Computed properties of Ga2In3BN6 (Amm2)

This crystal was built from Sc2In3AlN6 (Amm2; itself made from ScN by substitution) by replacing Sc by Ga, then replacing Al by B.

How was it computed?
VASP relaxed the cell in PBEsol, with PBE PAW potentials (B, N, Ga_d, In_d), a 520 eV cutoff, Gaussian smearing of 0.1 eV. A copy was also relaxed with the machine-learned potential PET-OMAD-S.

Computing times, on virtual CPUs of a shared server
Method | k-points | Work | Runs | Total CPU time
PBEsol (VASP) | 8×8×8 | 3 cells of 12 atoms, relaxed | 25 | 3.6 h
PET-OMAD-S | n/a | 3 cells of 12 atoms, relaxed, some with phonons | 112 | 7.7 min
This crystal was computed as one of a series. A total includes any relaxation, mostly from another method's geometry, and further runs for band edges, spin states, other properties or references, whose cells and meshes can differ.

A machine-learned potential finds that this structure, once disturbed, distorts and gains at least 589 meV per atom.

Where are the atoms?
data_Ga2In3BN6
_symmetry_space_group_name_H-M 'Amm2'
_symmetry_Int_Tables_number 38
_cell_length_a 4.428
_cell_length_b 4.471
_cell_length_c 13.228
_cell_angle_alpha 90
_cell_angle_beta 90
_cell_angle_gamma 90
loop_
_atom_site_label
_atom_site_fract_x
_atom_site_fract_y
_atom_site_fract_z
N1 0.5 0 0.6615
N2 0 0 0.8394
N3 0.5 0 0.0191
N4 0 0 0.2121
N5 0.5 0 0.3255
N6 0 0 0.453
B1 0 0 0.331
Ga1 0 0 0.982
Ga2 0.5 0 0.1757
In1 0.5 0 0.4934
In2 0 0 0.6747
In3 0.5 0 0.8327

What does the calculation predict?
Property | Method and value
Formation energy (eV/atom) | PBEsol gives 0.287, PET-OMAD-S gives 0.291
Volume per atom (Å³) | PBEsol gives 10.91, PET-OMAD-S gives 10.95

It has no band gap in PBEsol, and the states at the Fermi level are mainly N p. The tight-binding model GFN1-xTB disagrees on the volume per atom, giving 12.92 Å³.

What is known of its stability?
At 0 K, PET-OMAD-S finds it unstable, with imaginary vibration at the zone centre (down to 696i cm⁻¹). In PBEsol it is unstable against its elements.